Crystal record: Sr2Zn2In2Al3Ga (C2)

Sr2Zn2In2Al3Ga was modelled from SrZnInGa2 (Imm2) by replacing 75% of the Ga by Cd in an ordered pattern, then replacing Cd by Al.

We optimised the atoms and lattice with plane-wave r2SCAN, keeping the symmetry. For comparison we relaxed it with PBEsol and the machine-learned potential PET-OMat-S.

Computing times, on virtual CPUs of a shared AMD EPYC server
Method | k-points | One run
r2SCAN | 5×5×5 | 1.8 min on 1 CPU
PBEsol | 5×5×5 | 64 s on 1 CPU
r2SCAN+rVV10 | 5×5×5 | 65 s on 1 CPU
HSE06 | 5×5×5 | 1.7 min on 4 CPUs
PET-OMat-S | n/a | under 1 s on 1 CPU
One run is the wall time to compute the 10-atom cell from scratch, at fixed geometry with those k-points, plus any analysis of its bands, orbitals and charges, which differs between methods.

The density of states is a broadened average over interpolated bands, and can be 20% or more from the value at the Fermi level itself.

Property | r2SCAN | PBEsol | PET-OMat-S
Formation energy (eV/atom) | −0.343 | −0.293 | −0.281
Volume per atom (Å³) | 22.53 | 22.03 | 23.25
Bulk modulus (GPa) | n/a | 54 | 44
Density of states at E_F (states/eV per atom) | 0.26 | 0.30 | n/a
Shear modulus (GPa) | n/a | 32 | 25
Debye temperature from elasticity (K) | n/a | 293 | 264

It has no band gap in r2SCAN. It has none in HSE06 either.

At 0 K, r2SCAN finds no imaginary vibration at the zone centre.

The crystal is monoclinic (C2). Its primitive cell in JSON:
{"lattice_angstrom": [[4.4017, 4.436, 0.0], [4.3991, -4.4332, 0.0], [-2.2009, -2.218, -5.772]], "species": ["Zn", "Zn", "Al", "Al", "Al", "Ga", "Sr", "Sr", "In", "In"], "fractional": [[0.1083, 0.5005, 0.2202], [0.6119, 0.9995, 0.2202], [0.3935, 0.0016, 0.7826], [0.8891, 0.4984, 0.7826], [0.9983, 0.75, 0.4965], [0.4981, 0.25, 0.4962], [0.0057, 0.0009, 0.0075], [0.5018, 0.4991, 0.0075], [0.4979, 0.75, 0.4958], [0.9984, 0.25, 0.4968]]}